Relaxed structures: YSc2Cu

One point defect at a time was put into YSc2Cu: Sc vacancy; Cu-on-Sc antisite; Sc-on-Y antisite. The perfect cell has 32 atoms. Its lattice was held, and the atoms relaxed.

YSc2Cu (Cmcm), relaxed in PBEsol:
{"group": "Cmcm", "cell": {"a": 4.607, "b": 10.848, "c": 7.113}, "sites": [["Cu", "4c", 0, 0.2068, 0.75], ["Sc", "8f", 0, 0.3468, 0.0387], ["Y", "4c", 0, 0.0537, 0.25]]}

A neutral Sc vacancy in YSc2Cu (Cmcm), 32-atom cell, relaxed in r2SCAN (doubtful: the result may have an error that comes from the set-up or the analysis):
31
Lattice="-4.6548 0 -7.2117 4.6548 0 -7.2117 -4.6548 -11.0524 0" pbc="T T T"
Y -4.842 -10.426 -12.565
Cu -2.327 -7.802 -12.575
Y -2.327 -4.937 -12.65
Cu -0.152 -2.227 -12.597
Sc -2.327 -1.712 -11.159
Sc -4.629 -7.264 -11.025
Sc -2.327 -9.433 -10.568
Sc 0.051 -3.792 -10.52
Cu -2.327 -3.167 -9.072
Cu -4.661 -8.855 -8.955
Y -2.327 -6.083 -9.015
Y -0.053 -0.676 -9.012
Sc -2.327 -9.292 -7.546
Sc -4.445 -3.716 -7.439
Sc -0.209 -3.716 -7.439
Sc -6.982 -9.41 -7.342
Sc 2.327 -1.772 -7.036
Sc -4.675 -7.237 -6.923
Sc 0.02 -7.237 -6.923
Y -4.467 -10.426 -5.353
Cu -2.327 -7.907 -5.366
Cu 0.152 -2.227 -5.385
Y -2.327 -5.115 -5.33
Sc -2.327 -1.728 -4.484
Sc -4.681 -7.264 -3.813
Sc -0.051 -3.792 -3.308
Sc -2.327 -9.267 -3.161
Cu -2.327 -3.118 -2.002
Y 0.053 -0.676 -1.801
Cu -4.649 -8.855 -1.743
Y -2.327 -6.012 -1.734

A neutral Sc vacancy in YSc2Cu (Cmcm), 32-atom cell, relaxed in PBEsol (doubtful: the result may have an error that comes from the set-up or the analysis):
31
Lattice="-4.6074 0 -7.1129 4.6074 0 -7.1129 -4.6074 -10.8481 0" pbc="T T T"
Y -2.304 -4.846 -12.492
Cu -0.141 -2.188 -12.451
Y -4.762 -10.216 -12.373
Cu -2.304 -7.677 -12.392
Sc -2.304 -1.656 -11.027
Sc -4.586 -7.096 -10.861
Sc -2.304 -9.276 -10.385
Sc 0.029 -3.754 -10.406
Y -2.304 -5.97 -8.875
Cu -2.304 -3.07 -8.903
Y -0.076 -0.687 -8.884
Cu -4.611 -8.695 -8.822
Sc -2.304 -9.148 -7.412
Sc -4.464 -3.704 -7.368
Sc -0.144 -3.704 -7.368
Sc -6.911 -9.268 -7.245
Sc 2.304 -1.701 -6.956
Sc -4.627 -7.071 -6.822
Sc 0.02 -7.071 -6.822
Y -4.452 -10.216 -5.26
Cu -2.304 -7.738 -5.274
Y -2.304 -4.973 -5.281
Cu 0.141 -2.188 -5.338
Sc -2.304 -1.66 -4.389
Sc -4.629 -7.096 -3.748
Sc -0.029 -3.754 -3.293
Sc -2.304 -9.135 -3.12
Cu -2.304 -3.057 -2.005
Y 0.076 -0.687 -1.771
Cu -4.604 -8.695 -1.709
Y -2.304 -5.91 -1.723

A neutral Cu-on-Sc antisite in YSc2Cu (Cmcm), 32-atom cell, relaxed in r2SCAN (doubtful: the result may have an error that comes from the set-up or the analysis):
32
Lattice="-4.6548 0 -7.2117 4.6548 0 -7.2117 -4.6548 -11.0524 0" pbc="T T T"
Y -2.327 -4.938 -12.692
Y -4.615 -10.492 -12.59
Cu -2.327 -7.839 -12.603
Cu -0.006 -2.261 -12.62
Sc -2.327 -1.739 -11.231
Sc -4.647 -7.277 -11.08
Sc -2.327 -9.357 -10.462
Sc 0.016 -3.814 -10.529
Cu -4.66 -8.831 -8.987
Y -2.327 -6.089 -9.037
Cu -2.327 -3.095 -9.03
Y -0.194 -0.668 -8.955
Sc -6.982 -9.342 -7.475
Sc -4.505 -3.7 -7.496
Sc -0.15 -3.7 -7.496
Sc -2.327 -9.356 -7.434
Sc 2.327 -1.707 -7.044
Sc -4.637 -7.238 -6.94
Sc -0.017 -7.238 -6.94
Cu -2.327 -1.741 -6.783
Y -4.694 -10.492 -5.379
Cu -2.327 -7.795 -5.39
Y -2.327 -4.933 -5.418
Cu 0.006 -2.261 -5.408
Sc -2.327 -1.7 -4.052
Sc -4.663 -7.277 -3.868
Sc -2.327 -9.338 -3.327
Sc -0.016 -3.814 -3.317
Cu -2.327 -3.224 -1.871
Cu -4.65 -8.831 -1.775
Y -2.327 -6.085 -1.801
Y 0.194 -0.668 -1.743

A neutral Cu-on-Sc antisite in YSc2Cu (Cmcm), 32-atom cell, relaxed in PBEsol (doubtful: the result may have an error that comes from the set-up or the analysis):
32
Lattice="-4.6074 0 -7.1129 4.6074 0 -7.1129 -4.6074 -10.8481 0" pbc="T T T"
Y -2.304 -4.841 -12.524
Cu 0.004 -2.213 -12.467
Y -4.574 -10.277 -12.411
Cu -2.304 -7.698 -12.426
Sc -2.304 -1.689 -11.081
Sc -4.602 -7.113 -10.914
Sc 0.014 -3.772 -10.408
Sc -2.304 -9.201 -10.313
Cu -4.613 -8.676 -8.854
Y -2.304 -5.974 -8.907
Cu -2.304 -3.034 -8.892
Y -0.189 -0.679 -8.825
Sc -6.911 -9.219 -7.36
Sc -4.488 -3.676 -7.407
Sc -0.12 -3.676 -7.407
Sc -2.304 -9.201 -7.329
Sc 2.304 -1.645 -6.95
Sc -4.596 -7.074 -6.839
Sc -0.011 -7.074 -6.839
Cu -2.304 -1.654 -6.703
Y -2.304 -4.827 -5.356
Cu -0.004 -2.213 -5.354
Y -4.64 -10.277 -5.299
Cu -2.304 -7.65 -5.302
Sc -2.304 -1.636 -4.002
Sc -4.612 -7.113 -3.801
Sc -2.304 -9.198 -3.267
Sc -0.014 -3.772 -3.295
Cu -2.304 -3.162 -1.86
Y -2.304 -5.984 -1.768
Cu -4.602 -8.676 -1.741
Y 0.189 -0.679 -1.712

A neutral Sc-on-Y antisite in YSc2Cu (Cmcm), 32-atom cell, relaxed in r2SCAN (doubtful: the result may have an error that comes from the set-up or the analysis):
{"group": "Fmm2", "cell": {"a": 9.31, "b": 14.423, "c": 22.105}, "sites": [["Cu", "4a", 0, 0, 0.2287], ["Cu", "4a", 0, 0, 0.7242], ["Cu", "8b", 0.25, 0.25, 0.2711], ["Cu", "8c", 0, 0.2486, 0.0217], ["Cu", "8d", 0.2492, 0, 0.9786], ["Sc", "4a", 0, 0, 0.5988], ["Sc", "8c", 0, 0.105, 0.4544], ["Sc", "8c", 0, 0.1053, 0.9536], ["Sc", "8c", 0, 0.1418, 0.7968], ["Sc", "8c", 0, 0.1461, 0.2964], ["Sc", "16e", 0.246, 0.143, 0.5482], ["Sc", "16e", 0.249, 0.1052, 0.702], ["Y", "4a", 0, 0, 0.0987], ["Y", "8b", 0.25, 0.25, 0.4018], ["Y", "8c", 0, 0.2489, 0.6511], ["Y", "8d", 0.2462, 0, 0.3487]]}

A neutral Sc-on-Y antisite in YSc2Cu (Cmcm), 32-atom cell, relaxed in PBEsol (doubtful: the result may have an error that comes from the set-up or the analysis):
{"group": "Fmm2", "cell": {"a": 9.215, "b": 14.226, "c": 21.696}, "sites": [["Cu", "4a", 0, 0, 0.2285], ["Cu", "4a", 0, 0, 0.7242], ["Cu", "8b", 0.25, 0.25, 0.2712], ["Cu", "8c", 0, 0.2486, 0.022], ["Cu", "8d", 0.2496, 0, 0.9787], ["Sc", "4a", 0, 0, 0.5983], ["Sc", "8c", 0, 0.1052, 0.453], ["Sc", "8c", 0, 0.1054, 0.9521], ["Sc", "8c", 0, 0.1421, 0.798], ["Sc", "8c", 0, 0.1457, 0.298], ["Sc", "16e", 0.246, 0.143, 0.5495], ["Sc", "16e", 0.249, 0.1052, 0.7007], ["Y", "4a", 0, 0, 0.0982], ["Y", "8b", 0.25, 0.25, 0.4021], ["Y", "8c", 0, 0.2494, 0.6517], ["Y", "8d", 0.2474, 0, 0.3482]]}
